Computed properties of LiFeBr4 (I-4)

This crystal was derived from LiFeCl4 (I-4) by replacing Cl by Br.

The geometry is from r2SCAN (our DFT code, 500 eV cutoff) under symmetry constraints. Values from the hybrid HSE06 (our DFT code) and PBEsol (our DFT code) follow a separate relaxation.

Computing times, on virtual CPUs of a shared AMD EPYC server
Method | k-points | One run
r2SCAN (our DFT code) | 6×6×6 | 1.7 min on 1 CPU
PBEsol (our DFT code) | 6×6×6 | 52 s on 1 CPU
LAK (VASP) | 6×6×6 | not given
HSE06 (our DFT code) | 4×4×4 | 77 s on 2 CPUs
HISS (our DFT code) | 3×3×3 | 86 s on 1 CPU
One run is the wall time to compute the 6-atom cell from scratch, at fixed geometry with those k-points, plus any analysis of its bands, orbitals and charges, which differs between methods. Semilocal runs correct the energies, forces and stresses of HSE06 (our DFT code) and HISS (our DFT code) for a coarse k-mesh, and a single run's time leaves them out.

The formation energy's elemental references include the Br2 molecule. Bulk LiFeBr4 was computed with parallel spins. At its relaxed geometry under PBEsol, the lower of two antiparallel starts ends within 15 meV per magnetic atom, so the true order is left open.

The crystal is tetragonal (I-4). Its primitive cell in fractional coordinates:
a, b, c = 6.855, 6.855, 6.855 Å; α, β, γ = 128.97°, 128.97°, 75.07°
Li 0 0 0
Br 0.8907 0.4004 0.0355
Br 0.5996 0.6351 0.4903
Br 0.3649 0.8553 0.9645
Br 0.1447 0.1093 0.5097
Fe 0.25 0.75 0.5

Li has 4 Br at 2.55 Å; Fe has 4 Br at 2.35 Å.

At 0 K, r2SCAN finds no imaginary vibration at the zone centre.

Band gap (eV): r2SCAN gives 1.65, HSE06 gives 3.08, PBEsol gives 0.82
Formation energy (eV/atom): r2SCAN gives −1.181, HSE06 gives −1.171, PBEsol gives −0.929
Spin moment per atom (μB): r2SCAN gives 0.83, HSE06 gives 0.83, PBEsol gives 0.83
Volume per atom (Å³): r2SCAN gives 31.61, HSE06 gives 34.94, PBEsol gives 30.48
Bulk modulus (GPa): PBEsol gives 6
Harmonic-mean electron mass (m_e): r2SCAN gives 4.457, PBEsol gives 3.474

In r2SCAN the valence edge is mainly Br p; the conduction edge is mainly Fe d. PBEsol+DMFT in the program w2dynamics has no result, as it moved more charge than its fixed density allows.